ZrNb2Mo2 (Cmcm)

The starting structure is a calculated one from the Alexandria database (agm005966969).

Method
The geometry is from r2SCAN (our DFT code, 500 eV cutoff) under symmetry constraints. Single-point runs followed with the hybrid HSE06 (our DFT code). Values from PBEsol (our DFT code) and the machine-learned potential PET-MAD-S 1.6 follow a separate relaxation.

Computing times, on virtual CPUs of a shared AMD EPYC server
Method | k-points | One run
r2SCAN (our DFT code) | 9×7×9 | 2.1 min on 1 CPU
r2SCAN (VASP) | 9×7×9 | not given
PBEsol (our DFT code) | 9×7×9 | 84 s on 1 CPU
r2SCAN+rVV10 (our DFT code) | 9×7×9 | 73 s on 2 CPUs
HSE06 (our DFT code) | 9×7×9 | 2.2 min on 16 CPUs
HSE03 (our DFT code) | 9×7×9 | 88 s on 16 CPUs
PET-MAD-S 1.6 | n/a | under 1 s on 1 CPU
One run is the wall time to compute the 10-atom cell from scratch, at fixed geometry with those k-points, plus any analysis of its bands, orbitals and charges, which differs between methods.

HSE06 tends to make a metal's bands too wide and its moments too large, so a GGA is often nearer to measurement. The density of states is a broadened average over interpolated bands, and can be 20% or more from the value at the Fermi level itself. The k-mesh alone can make changes of about 3% in the density of states, so its trend here is hardly resolved.

Structure
Orthorhombic, Cmcm (No. 63), with a = 3.275 Å, b = 22.879 Å, c = 4.737 Å
Zr 4c (0, 0.1467, 3/4)
Nb 4c (0, 0.2427, 1/4), 4c (0, 0.0484, 1/4)
Mo 4c (0, 0.6489, 1/4), 4c (0, 0.4545, 1/4)

Properties
Property | r2SCAN | HSE06 | PBEsol | PET-MAD-S 1.6
Formation energy (eV/atom) | −0.026 | n/a | −0.036 | −0.040
Volume per atom (Å³) | 17.75 | n/a | 17.22 | 18.06
Bulk modulus (GPa) | n/a | n/a | 184 | 132
Density of states at E_F (states/eV per atom) | 1.10 | 0.95 | 1.10 | n/a
Shear modulus (GPa) | n/a | n/a | 45 | 40
Debye temperature from elasticity (K) | n/a | n/a | 291 | 274
Highest phonon at Γ (cm⁻¹) | n/a | n/a | 240 | 210

It has no band gap in r2SCAN, and the states at the Fermi level are mainly Mo d and Nb d. It has none in HSE06 or HSE03 either.

Stability
At 0 K, PBEsol finds no imaginary vibration at the zone centre.